Relaxed structures: Fe3PtNi4

One point defect at a time was put into Fe3PtNi4: Ni-on-Fe antisite (site 3 of 3); Ni vacancy. The perfect cell has 32 atoms. Its lattice was held, and the atoms relaxed.

A neutral Ni-on-Fe antisite (site 3 of 3) in Fe3PtNi4 (Pmmm), 32-atom cell, spin-polarized, relaxed in PBEsol:
{"group": "Fmmm", "cell": {"a": 10.085, "b": 10.225, "c": 14.207}, "sites": [["Fe", "4a", 0, 0, 0], ["Fe", "8d", 0.25, 0, 0.25], ["Fe", "8e", 0.25, 0.25, 0], ["Fe", "8f", 0.25, 0.25, 0.25], ["Fe", "8g", 0.2489, 0, 0.5], ["Fe", "8h", 0, 0.2478, 0.5], ["Ni", "4b", 0, 0, 0.5], ["Ni", "32p", 0.1262, 0.1252, 0.1204], ["Ni", "32p", 0.1273, 0.124, 0.3796], ["Pt", "8c", 0, 0.25, 0.25], ["Pt", "8i", 0, 0, 0.2503]]}

A neutral Ni-on-Fe antisite (site 3 of 3) in Fe3PtNi4 (Pmmm), 32-atom cell, spin-polarized, relaxed in r2SCAN:
{"group": "Fmmm", "cell": {"a": 10.186, "b": 10.355, "c": 14.293}, "sites": [["Fe", "4a", 0, 0, 0], ["Fe", "8d", 0.25, 0, 0.25], ["Fe", "8e", 0.25, 0.25, 0], ["Fe", "8f", 0.25, 0.25, 0.25], ["Fe", "8g", 0.2483, 0, 0.5], ["Fe", "8h", 0, 0.2448, 0.5], ["Ni", "4b", 0, 0, 0.5], ["Ni", "32p", 0.1253, 0.1256, 0.1204], ["Ni", "32p", 0.1262, 0.1235, 0.3792], ["Pt", "8c", 0, 0.25, 0.25], ["Pt", "8i", 0, 0, 0.2496]]}

A neutral Ni vacancy in Fe3PtNi4 (Pmmm), 32-atom cell, spin-polarized, relaxed in PBEsol:
31
Lattice="-5.1125 5.0424 0 5.1125 5.0424 0 0 5.0424 -7.1033" pbc="T T T"
Fe 0.005 5.05 -7.078
Fe -2.561 10.092 -7.078
Pt 0.012 7.531 -7.044
Pt 2.544 7.531 -7.044
Ni -1.318 6.29 -5.261
Ni -3.834 8.842 -5.269
Ni -1.286 8.846 -5.278
Ni 3.842 8.846 -5.278
Ni 1.278 8.888 -5.265
Ni -1.239 11.332 -5.261
Ni 1.278 11.338 -5.259
Fe 0.005 5.045 -3.582
Fe 0.01 7.552 -3.611
Fe 2.546 7.552 -3.611
Fe -2.561 10.087 -3.582
Fe 0.006 2.525 -3.54
Fe -2.552 5.041 -3.534
Fe -2.563 7.568 -3.54
Fe -0.004 10.083 -3.534
Ni 1.278 6.298 -1.88
Ni -1.272 3.791 -1.836
Ni 1.278 3.798 -1.82
Ni -3.834 6.291 -1.808
Ni -1.272 6.291 -1.84
Ni 3.828 6.291 -1.84
Ni -1.284 8.833 -1.836
Ni 1.278 8.834 -1.847
Fe 0.011 5.037 -0.008
Fe 2.545 5.037 -0.008
Pt -0.001 7.562 -0.009
Pt 2.557 7.562 -0.009

A neutral Ni vacancy in Fe3PtNi4 (Pmmm), 32-atom cell, spin-polarized, relaxed in r2SCAN:
31
Lattice="-5.1773 5.093 0 5.1773 5.093 0 0 5.093 -7.1466" pbc="T T T"
Fe 0.013 5.102 -7.116
Pt 0.012 7.606 -7.088
Pt 2.577 7.606 -7.088
Fe -2.602 10.195 -7.116
Ni -1.337 6.361 -5.303
Ni -3.883 8.916 -5.302
Ni -1.302 8.929 -5.324
Ni 3.89 8.929 -5.324
Ni 1.294 8.977 -5.313
Ni -1.252 11.454 -5.303
Ni 1.294 11.458 -5.293
Fe 0.003 2.549 -3.559
Fe -2.582 5.092 -3.552
Fe -0.003 5.085 -3.602
Fe -2.591 7.642 -3.559
Fe 0.004 7.636 -3.637
Fe 2.585 7.636 -3.637
Fe -2.586 10.178 -3.602
Fe -0.006 10.185 -3.552
Ni 1.294 6.381 -1.914
Ni -1.287 3.818 -1.831
Ni 1.294 3.829 -1.816
Ni -3.883 6.363 -1.808
Ni -1.288 6.36 -1.842
Ni 3.877 6.36 -1.842
Ni -1.301 8.911 -1.831
Ni 1.294 8.923 -1.847
Fe 0.005 5.09 -0.016
Fe 2.584 5.09 -0.016
Pt 0.001 7.634 -0.008
Pt 2.588 7.634 -0.008
